Computed properties of Co3Zn (P-6m2)

The starting structure is a calculated one from the Alexandria database (agm003163808).

The geometry is from r2SCAN (our DFT code, 500 eV cutoff) under symmetry constraints. Single-point runs followed with PBEsol+SOC (VASP). Values from PBEsol (our DFT code) follow a separate relaxation.

Computing times, on virtual CPUs of a shared AMD EPYC server
Method | k-points | One run
r2SCAN (our DFT code) | 17×17×5 | 77 s on 1 CPU
r2SCAN (VASP) | 17×17×5 | not given
PBEsol (our DFT code) | 17×17×5 | 48 s on 1 CPU
PBEsol+SOC (VASP) | 17×17×5 | not given
r2SCAN (our DFT code, second run) | 17×17×5 | 48 s on 1 CPU
MS-PBEl (VASP) | 17×17×5 | not given
HSE06 (our DFT code) | 16×16×5 | 1.9 min on 12 CPUs
PBEsol+DMFT (w2dynamics) | 16×16×4 | not given
One run is the wall time to compute the 4-atom cell from scratch, at fixed geometry with those k-points, plus any analysis of its bands, orbitals and charges, which differs between methods. DMFT's k-points and times are for primitive cells, which can have fewer atoms, and one run covers its bands and all the iterations of its loop.

r2SCAN tends to overstate a metal's moments. The density of states is a broadened average over interpolated bands, and can be 20% or more from the value at the Fermi level itself. Bulk Co3Zn was computed with parallel spins. At its relaxed geometry under PBEsol, the lower of two antiparallel starts ends within 15 meV per magnetic atom, so the true order is left open. That test may not hold for r2SCAN, which finds much larger moments. The k-mesh alone can make changes of about 3% in the density of states, so its trend here is hardly resolved.

Formation energy (eV/atom): r2SCAN gives 0.025, PBEsol gives 0.016
Bulk modulus (GPa): PBEsol gives 194
Density of states within 0.4 eV of E_F (states/eV per atom): r2SCAN gives 0.73, PBEsol gives 0.96, PBEsol+SOC gives 0.98
Shear modulus (GPa): PBEsol gives 73

The hybrid HSE06 in our DFT code disagrees on the density of states within 0.4 eV of E_F, giving 0.36 states/eV per atom.

At 0 K, PBEsol finds no imaginary vibration at the zone centre, though the hybrid HSE06 in our DFT code finds it unstable against strain. In r2SCAN it is unstable against its elements.

data_Co3Zn
_symmetry_space_group_name_H-M 'P-6m2'
_symmetry_Int_Tables_number 187
_cell_length_a 2.528
_cell_length_b 2.528
_cell_length_c 8.195
_cell_angle_alpha 90
_cell_angle_beta 90
_cell_angle_gamma 120
loop_
_atom_site_label
_atom_site_fract_x
_atom_site_fract_y
_atom_site_fract_z
Co1 0.6667 0.3333 0
Co2 0 0 0.2389
Zn1 0.6667 0.3333 0.5